Relaxed structures: In2Al2NP3

In In2Al2NP3, one P atom in 12 (site 1 of 2) was replaced by C, Ge or As. All runs used one cell of 32 atoms, in which the atoms and the lattice relaxed.

In2Al2NP3 (Pmm2), relaxed in r2SCAN+D3(BJ):
{"group": "Pmm2", "cell": {"a": 3.871, "b": 7.642, "c": 5.328}, "sites": [["Al", "2h", 0.5, 0.2117, 0.5251], ["In", "1a", 0, 0, 0.9394], ["In", "1b", 0, 0.5, 0.0202], ["N", "1c", 0.5, 0, 0.7143], ["P", "1d", 0.5, 0.5, 0.7232], ["P", "2g", 0, 0.2302, 0.2764]]}

C substituting for P (site 1 of 2) in In2Al2NP3 (Pmm2), 1 in 12, spin-polarized, relaxed in r2SCAN:
32
Lattice="0 7.6423 -5.3549 0 -7.634 -5.343 -7.5774 -0.0041 5.349" pbc="T T T"
P 0 -1.73 -9.247
P 0 1.819 -9.241
Al -1.908 -1.625 -7.873
Al -1.865 1.577 -7.844
N -1.885 -0.038 -6.836
In -3.842 -0.049 -5.703
In 0 -0.201 -5.47
In 0 3.836 -5.26
In -3.804 -3.821 -5.227
In -3.774 3.817 -5.233
In 0 -3.552 -4.939
P -3.772 -5.902 -3.881
P -3.736 -1.764 -3.868
P -3.805 1.736 -3.887
P 0 1.774 -3.922
P -3.841 5.875 -3.874
C 0 -1.692 -3.818
Al -1.648 -1.574 -2.726
Al -5.669 -1.629 -2.524
Al -5.712 1.572 -2.495
Al -1.874 1.63 -2.543
P -1.894 -3.804 -1.561
N -1.843 -0.013 -1.59
P -5.684 3.835 -1.567
N -5.692 -0.042 -1.487
P -5.766 -3.809 -1.433
P -1.811 3.829 -1.439
In -3.736 -0.053 -0.354
In 0 0.046 -0.326
Al -5.93 -1.578 2.623
Al -5.704 1.626 2.806
N -5.734 -0.017 3.759

C substituting for P (site 1 of 2) in In2Al2NP3 (Pmm2), 1 in 12, spin-polarized, relaxed in PBEsol:
32
Lattice="0 7.617 -5.3263 0 -7.6102 -5.3165 -7.5643 -0.0034 5.3214" pbc="T T T"
P 0 -1.721 -9.202
P 0 1.814 -9.195
Al -1.903 -1.626 -7.825
Al -1.86 1.569 -7.796
N -1.879 -0.042 -6.784
In -3.837 -0.054 -5.679
In 0 -0.199 -5.446
In -3.798 -3.81 -5.211
In -3.766 3.804 -5.216
In 0 3.829 -5.246
In 0 -3.539 -4.914
P -3.763 -5.889 -3.863
P -3.801 1.725 -3.868
P 0 1.771 -3.908
P -3.729 -1.758 -3.843
C 0 -1.683 -3.809
P -3.835 5.856 -3.848
Al -1.641 -1.568 -2.713
Al -5.662 -1.63 -2.504
Al -5.705 1.566 -2.475
Al -1.871 1.63 -2.525
P -1.894 -3.787 -1.568
N -1.842 -0.015 -1.572
P -5.67 3.827 -1.573
N -5.685 -0.045 -1.462
P -5.764 -3.8 -1.423
P -1.8 3.814 -1.428
In -3.728 -0.057 -0.357
In 0 0.05 -0.328
Al -5.924 -1.571 2.608
Al -5.694 1.627 2.796
N -5.722 -0.019 3.749

C substituting for P (site 1 of 2) in In2Al2NP3 (Pmm2), 1 in 12, spin-polarized, relaxed in r2SCAN+D3(BJ):
32
Lattice="0 7.6143 -5.33 0 -7.6066 -5.3189 -7.542 -0.0038 5.3244" pbc="T T T"
P 0 -1.723 -9.205
P 0 1.813 -9.199
Al -1.899 -1.621 -7.835
Al -1.855 1.572 -7.805
N -1.874 -0.039 -6.801
In -3.824 -0.05 -5.678
In 0 -0.202 -5.448
In -3.786 -3.808 -5.202
In -3.756 3.802 -5.208
In 0 3.824 -5.237
In 0 -3.539 -4.915
P -3.753 -5.883 -3.864
P -3.789 1.728 -3.869
P 0 1.768 -3.907
P -3.823 5.853 -3.855
P -3.719 -1.757 -3.849
C 0 -1.685 -3.801
Al -1.64 -1.569 -2.712
Al -5.643 -1.625 -2.511
Al -5.687 1.568 -2.481
Al -1.865 1.626 -2.531
P -1.887 -3.788 -1.559
N -1.836 -0.013 -1.581
P -5.655 3.823 -1.565
N -5.668 -0.042 -1.477
P -5.741 -3.797 -1.429
P -1.801 3.814 -1.435
In -3.718 -0.054 -0.354
In 0 0.048 -0.325
Al -5.902 -1.573 2.612
Al -5.677 1.622 2.794
N -5.706 -0.017 3.744

Ge substituting for P (site 1 of 2) in In2Al2NP3 (Pmm2), 1 in 12, relaxed in r2SCAN:
32
Lattice="0 7.5786 -5.4169 0 -7.5889 -5.4317 -7.8315 0.0051 5.4243" pbc="T T T"
P 0 -1.775 -9.368
P 0 1.752 -9.369
Al -1.958 -1.611 -8.041
Al -1.964 1.612 -8.03
N -1.96 0 -7.014
In 0 -0.089 -5.857
In -3.871 0.015 -5.736
In 0 -3.745 -5.384
In -3.899 -3.796 -5.329
In 0 3.719 -5.32
In -3.932 3.787 -5.322
P -3.924 -5.832 -3.921
P -3.935 -1.751 -3.928
P 0 1.622 -3.892
P -3.908 1.752 -3.914
P -3.896 5.833 -3.921
Ge 0 -1.692 -3.797
Al -5.874 -1.606 -2.617
Al -5.867 1.617 -2.605
Al -1.981 1.601 -2.561
Al -2.043 -1.584 -2.525
Al -5.789 5.999 -2.518
N -5.871 0.005 -1.59
P -5.865 -3.789 -1.518
P -1.967 -3.81 -1.473
N -2.021 0.025 -1.497
P -5.865 3.774 -1.465
P -1.966 3.795 -1.511
In 0 -0.009 -0.36
In -3.96 0.02 -0.312
Al -5.85 1.606 2.864
N -5.81 0.03 3.928

Ge substituting for P (site 1 of 2) in In2Al2NP3 (Pmm2), 1 in 12, relaxed in PBEsol:
32
Lattice="0 7.5823 -5.3914 0 -7.5922 -5.4056 -7.7911 0.005 5.3985" pbc="T T T"
P 0 -1.765 -9.329
P 0 1.73 -9.33
Al -1.945 -1.606 -7.992
Al -1.952 1.612 -7.985
N -1.956 0.004 -6.967
In 0 -0.092 -5.817
In -3.851 0.019 -5.713
In -3.876 -3.797 -5.303
In 0 -3.765 -5.343
In 0 3.726 -5.282
In -3.915 3.79 -5.296
P -3.903 -5.834 -3.907
P -3.915 -1.748 -3.918
P 0 1.63 -3.886
P -3.888 1.753 -3.9
P -3.876 5.839 -3.911
Ge 0 -1.714 -3.795
Al -5.846 -1.601 -2.594
Al -5.839 1.617 -2.586
Al -2.033 -1.585 -2.505
Al -1.965 1.601 -2.55
Al -5.758 6.003 -2.498
N -5.835 0.009 -1.568
P -5.838 -3.79 -1.522
P -1.954 -3.807 -1.476
N -2.008 0.027 -1.483
P -5.837 3.781 -1.469
P -1.953 3.797 -1.515
In 0 -0.015 -0.373
In -3.941 0.024 -0.314
Al -5.826 1.606 2.849
N -5.783 0.032 3.916

Ge substituting for P (site 1 of 2) in In2Al2NP3 (Pmm2), 1 in 12, relaxed in r2SCAN+D3(BJ):
32
Lattice="0 7.547 -5.3912 0 -7.5573 -5.406 -7.7996 0.0052 5.3986" pbc="T T T"
P 0 -1.766 -9.325
P 0 1.743 -9.328
Al -1.949 -1.606 -8.004
Al -1.955 1.608 -7.992
N -1.952 0.001 -6.978
In 0 -0.092 -5.832
In -3.852 0.015 -5.712
In 0 -3.726 -5.355
In -3.882 -3.781 -5.305
In 0 3.7 -5.291
In -3.917 3.771 -5.298
P -3.908 -5.808 -3.902
P -3.919 -1.742 -3.91
P 0 1.608 -3.873
P -3.892 1.744 -3.895
P -3.881 5.81 -3.903
Ge 0 -1.683 -3.775
Al -5.85 -1.6 -2.605
Al -5.845 1.613 -2.594
Al -2.036 -1.58 -2.51
Al -1.973 1.596 -2.547
Al -5.763 5.972 -2.502
N -5.848 0.006 -1.579
P -5.843 -3.772 -1.514
P -1.957 -3.794 -1.468
N -2.013 0.025 -1.484
P -5.843 3.758 -1.46
P -1.957 3.78 -1.507
In 0 -0.01 -0.365
In -3.948 0.021 -0.313
Al -5.827 1.601 2.851
N -5.786 0.03 3.914

As substituting for P (site 1 of 2) in In2Al2NP3 (Pmm2), 1 in 12, relaxed in r2SCAN:
32
Lattice="0 7.6854 -5.3652 0 -7.6865 -5.3667 -7.7956 0.0005 5.3659" pbc="T T T"
P 0 -1.775 -9.248
P 0 1.754 -9.248
Al -1.943 -1.619 -7.918
Al -1.954 1.63 -7.923
N -1.953 0.009 -6.912
In -3.886 0.009 -5.681
In 0 0.029 -5.717
In 0 -3.896 -5.304
In -3.892 -3.843 -5.255
In -3.903 3.842 -5.254
In 0 3.841 -5.254
P -3.899 -5.912 -3.883
P -3.912 -1.77 -3.884
As 0 -1.785 -3.885
P -3.896 1.774 -3.882
P 0 1.772 -3.878
P -3.884 5.916 -3.883
Al -5.852 -1.619 -2.552
Al -5.842 1.63 -2.557
Al -1.953 1.622 -2.55
Al -1.995 -1.625 -2.518
P -5.835 -3.846 -1.495
P -1.954 -3.846 -1.47
N -5.842 0.009 -1.546
N -1.964 0.006 -1.525
P -5.842 3.84 -1.469
P -1.961 3.84 -1.494
In -3.91 0.009 -0.315
In 0 -0.011 -0.324
Al -5.801 -1.624 2.848
Al -5.842 1.623 2.816
N -5.832 0.007 3.841

As substituting for P (site 1 of 2) in In2Al2NP3 (Pmm2), 1 in 12, relaxed in PBEsol:
32
Lattice="0 7.6762 -5.3338 0 -7.677 -5.3349 -7.7784 0.0004 5.3343" pbc="T T T"
P 0 -1.772 -9.196
P 0 1.749 -9.197
Al -1.938 -1.616 -7.867
Al -1.949 1.629 -7.872
N -1.95 0.01 -6.861
In -3.876 0.01 -5.652
In 0 0.029 -5.689
In 0 -3.895 -5.278
In -3.884 -3.839 -5.225
In -3.895 3.838 -5.224
In 0 3.836 -5.223
P -3.891 -5.906 -3.862
P -3.904 -1.766 -3.864
As 0 -1.784 -3.863
P -3.887 1.771 -3.862
P 0 1.767 -3.858
P -3.874 5.911 -3.864
Al -5.84 -1.616 -2.533
Al -1.993 -1.623 -2.497
Al -5.829 1.63 -2.538
Al -1.949 1.62 -2.531
P -5.82 -3.841 -1.495
P -1.949 -3.841 -1.468
N -5.829 0.01 -1.527
N -1.959 0.007 -1.504
P -5.83 3.835 -1.467
P -1.958 3.836 -1.494
In -3.902 0.01 -0.318
In 0 -0.013 -0.328
Al -5.785 -1.622 2.838
Al -5.829 1.621 2.803
N -5.819 0.007 3.83

As substituting for P (site 1 of 2) in In2Al2NP3 (Pmm2), 1 in 12, relaxed in r2SCAN+D3(BJ):
32
Lattice="0 7.6561 -5.3385 0 -7.6569 -5.3397 -7.7635 0.0004 5.3391" pbc="T T T"
P 0 -1.767 -9.202
P 0 1.745 -9.202
Al -1.935 -1.615 -7.877
Al -1.946 1.626 -7.882
N -1.946 0.009 -6.874
In -3.87 0.009 -5.656
In 0 0.03 -5.692
In 0 -3.881 -5.276
In -3.876 -3.829 -5.228
In -3.887 3.828 -5.227
In 0 3.827 -5.226
P -3.883 -5.89 -3.863
P -3.896 -1.762 -3.864
As 0 -1.777 -3.865
P -3.88 1.766 -3.863
P 0 1.763 -3.858
P -3.868 5.895 -3.864
Al -5.828 -1.615 -2.538
Al -1.987 -1.621 -2.504
Al -5.818 1.626 -2.543
Al -1.945 1.618 -2.536
P -5.811 -3.831 -1.491
P -1.945 -3.832 -1.466
N -5.818 0.009 -1.535
N -1.955 0.006 -1.514
P -5.818 3.825 -1.466
P -1.953 3.825 -1.49
In -3.894 0.009 -0.316
In 0 -0.012 -0.327
Al -5.777 -1.62 2.835
Al -5.818 1.618 2.803
N -5.808 0.007 3.825
